Relaxed structures: Ag4Cl3Br

In Ag4Cl3Br, every Cl atom was replaced by F or I. Each began in the structure of Ag4Cl3Br, and the atoms and the lattice relaxed within its symmetry.

Ag4Cl3Br (I-42m), relaxed in r2SCAN+D3(BJ):
{"group": "I-42m", "cell": {"a": 6.006, "c": 12.018}, "sites": [["Ag", "8i", 0.242, 0.242, 0.6288], ["Br", "2a", 0, 0, 0], ["Cl", "2b", 0, 0, 0.5], ["Cl", "4d", 0, 0.5, 0.25]]}

Ag4I3Br (I-42m), relaxed in PBEsol:
{"group": "I-42m", "cell": {"a": 6.375, "c": 12.737}, "sites": [["Ag", "8i", 0.2435, 0.2435, 0.1221], ["Br", "2a", 0, 0, 0], ["I", "2b", 0, 0, 0.5], ["I", "4d", 0, 0.5, 0.25]]}

Ag4I3Br (I-42m), relaxed in r2SCAN+D3(BJ):
{"group": "I-42m", "cell": {"a": 6.447, "c": 12.872}, "sites": [["Ag", "8i", 0.2427, 0.2427, 0.1217], ["Br", "2a", 0, 0, 0], ["I", "2b", 0, 0, 0.5], ["I", "4d", 0, 0.5, 0.25]]}
